Relaxed structures: Y2Ir3Rh

One point defect at a time was put into Y2Ir3Rh: Y-on-Rh antisite; Ir vacancy. The perfect cell has 24 atoms. Its lattice was held, and the atoms relaxed.

Y2Ir3Rh (R-3m), relaxed in r2SCAN (VASP):
{"group": "R-3m", "cell": {"a": 5.331, "c": 13.038}, "sites": [["Ir", "9d", 0, 0.5, 0.5], ["Rh", "3a", 0, 0, 0], ["Y", "6c", 0, 0, 0.3756]]}

A neutral Y-on-Rh antisite in Y2Ir3Rh (R-3m), 24-atom cell, relaxed in r2SCAN (VASP):
{"group": "R-3m", "cell": {"a": 10.663, "c": 13.038}, "sites": [["Ir", "18g", 0, 0.2485, 0.5], ["Ir", "18h", 0.0855, 0.1711, 0.1699], ["Rh", "9e", 0, 0.5, 0], ["Y", "3a", 0, 0, 0], ["Y", "6c", 0, 0, 0.3788], ["Y", "18h", 0.0116, 0.5058, 0.3763]]}

A neutral Y-on-Rh antisite in Y2Ir3Rh (R-3m), 24-atom cell, relaxed in PBEsol (VASP):
{"group": "R-3m", "cell": {"a": 10.585, "c": 12.94}, "sites": [["Ir", "18g", 0, 0.2487, 0.5], ["Ir", "18h", 0.0853, 0.1706, 0.1703], ["Rh", "9e", 0, 0.5, 0], ["Y", "3a", 0, 0, 0], ["Y", "6c", 0, 0, 0.3787], ["Y", "18h", 0.0111, 0.5055, 0.3761]]}

A neutral Ir vacancy in Y2Ir3Rh (R-3m), 24-atom cell, relaxed in r2SCAN (VASP):
{"group": "C2/m", "cell": {"a": 10.651, "b": 10.663, "c": 7.536, "beta": 90.09}, "sites": [["Ir", "2b", 0, 0.5, 0], ["Ir", "4f", 0.25, 0.25, 0.5], ["Ir", "8j", 0.1261, 0.3752, 0.7508], ["Ir", "8j", 0.1275, 0.122, 0.7474], ["Rh", "4h", 0, 0.2515, 0.5], ["Rh", "4i", 0.2489, 0.5, 0.0074], ["Y", "4i", 0.1229, 0.5, 0.3777], ["Y", "4i", 0.1242, 0, 0.3753], ["Y", "8j", 0.1248, 0.2494, 0.123]]}

A neutral Ir vacancy in Y2Ir3Rh (R-3m), 24-atom cell, relaxed in PBEsol (VASP):
{"group": "C2/m", "cell": {"a": 10.572, "b": 10.585, "c": 7.48, "beta": 90.1}, "sites": [["Ir", "2b", 0, 0.5, 0], ["Ir", "4f", 0.25, 0.25, 0.5], ["Ir", "8j", 0.1258, 0.3751, 0.7507], ["Ir", "8j", 0.1275, 0.1221, 0.7478], ["Rh", "4h", 0, 0.2513, 0.5], ["Rh", "4i", 0.249, 0.5, 0.0067], ["Y", "4i", 0.1231, 0.5, 0.3773], ["Y", "4i", 0.1242, 0, 0.3752], ["Y", "8j", 0.1248, 0.2493, 0.1231]]}
